Computed properties of Li3AuO2 (Ibam)

Li3AuO2 was modelled from Li3AuS2 (Ibam) by replacing S by O.

PBEsol: plane-wave DFT (VASP), gave the structure
HSE06@PBE: hybrid DFT (GPAW), at the PBEsol geometry
SevenNet-0: machine-learned potential, relaxed for itself
SCAN: meta-GGA DFT (GPAW), at the PBEsol geometry

Computing times, on virtual CPUs of a shared server
Method | k-points | One run
PBEsol (VASP) | 6×6×6 | not given
SCAN (GPAW) | 6×6×6 | 9.5 min on 2 CPUs
HSE06@PBE (GPAW) | 4×4×4 | 5.6 min on 4 CPUs
SevenNet-0 | n/a | under 1 s on 1 CPU
One run is the wall time to compute the 12-atom cell from scratch, at fixed geometry with those k-points, plus any analysis of its bands, orbitals and charges, which differs between methods.

A machine-learned potential finds that this structure, once disturbed, distorts and gains at least 18 meV per atom. The HSE06@PBE k-mesh misses a band edge, which was reached by a step of 0.11 eV along the PBEsol bands. In PBEsol, the conduction edge lies off the points of symmetry and was only roughly located, which at times puts the electron mass 10% or more off.

data_Li3AuO2
_symmetry_space_group_name_H-M 'Ibam'
_symmetry_Int_Tables_number 72
_cell_length_a 4.842
_cell_length_b 9.56
_cell_length_c 5.422
_cell_angle_alpha 90
_cell_angle_beta 90
_cell_angle_gamma 90
loop_
_atom_site_label
_atom_site_fract_x
_atom_site_fract_y
_atom_site_fract_z
Li1 0 0.2444 0.25
Li2 0 0.5 0.25
O1 0.3097 0.1457 0
Au1 0 0 0

Property | Method and value
Band gap (eV) | PBEsol gives 1.08, HSE06@PBE gives 1.75, SCAN gives 1.23
Formation energy (eV/atom) | PBEsol gives −1.420, SevenNet-0 gives −1.375
Volume per atom (Å³) | PBEsol gives 10.46, SevenNet-0 gives 10.69
Bulk modulus (GPa) | SevenNet-0 gives 65
Harmonic-mean electron mass (m_e) | PBEsol gives 0.626
Harmonic-mean hole mass (m_e) | PBEsol gives 0.32

In PBEsol the gap is indirect; the valence edge is mainly Au d and O p.

At 0 K, SevenNet-0 finds it unstable, with imaginary vibration at the zone centre (down to 115i cm⁻¹).